Crystal record: SrNi2SiGe (I4mm)

This crystal was modelled from SrRh2SiGe (I4mm) by rearranging the Si and Ge atoms into a pattern of space group Cm, then relaxing it anew from a structure of space group I4mm, then replacing Rh by Ni.

How was it computed?
Structure relaxed by PBEsol in our DFT code. Relaxed separately: the hybrid HSE06 (our DFT code), the machine-learned potential MACE-MPA-0 and r2SCAN (GPAW).

Computing times, on virtual CPUs of a shared AMD EPYC server
Method | k-points | One run
PBEsol (our DFT code) | 9×9×9 | 35 s on 1 CPU
r2SCAN (GPAW) | 9×9×9 | not given
TM (VASP) | 9×9×9 | not given
HSE06 (our DFT code) | 7×7×7 | 50 s on 4 CPUs
MACE-MPA-0 | n/a | under 1 s on 1 CPU
PBEsol+DMFT (w2dynamics) | 12×12×12 | not given
One run is the wall time to compute the 5-atom cell from scratch, at fixed geometry with those k-points, plus any analysis of its bands, orbitals and charges, which differs between methods. DMFT's k-points and times are for primitive cells, which can have fewer atoms, and one run covers its bands and all the iterations of its loop.

The properties listed below are for a state with no moment on Ni. HSE06 tends to make a metal's bands too wide and its moments too large, so a GGA is often nearer to measurement. The density of states is a broadened average over interpolated bands, and can be 20% or more from the value at the Fermi level itself.

Where are the atoms?
The crystal is tetragonal (I4mm). Its primitive cell in fractional coordinates:
a, b, c = 4.077, 4.077, 5.798 Å; α, β, γ = 110.58°, 110.58°, 90°
Si 0.3574 0.3574 0.7148
Ge 0.6361 0.6361 0.2722
Sr 0 0 0
Ni 0.7542 0.2542 0.5085
Ni 0.2542 0.7542 0.5085

What does the calculation predict?
Property | PBEsol | HSE06 | MACE-MPA-0 | r2SCAN
Formation energy (eV/atom) | −0.579 | −0.501 | −0.538 | −0.541
Volume per atom (Å³) | 16.72 | 17.36 | 17.49 | 17.34
Bulk modulus (GPa) | 83 | 64 | 62 | n/a
Density of states at E_F (states/eV per atom) | 0.62 | 0.41 | n/a | 0.56
Shear modulus (GPa) | 47 | 42 | 40 | n/a
Debye temperature from elasticity (K) | 360 | 339 | 336 | n/a
Highest phonon at Γ (cm⁻¹) | 351 | 338 | 283 | n/a

It has no band gap in PBEsol. It has none in HSE06 either. Dynamical mean-field theory (PBEsol+DMFT in w2dynamics; U = 8.5 eV and J = 0.93 eV on Ni d) describes the paramagnet at 600 K. Such results depend on U and J. The paramagnet is a Fermi liquid. It has a mass enhancement of 1.2 and no large unscreened d moment.

What is known of its stability?
At 0 K, PBEsol finds no imaginary vibration at the zone centre.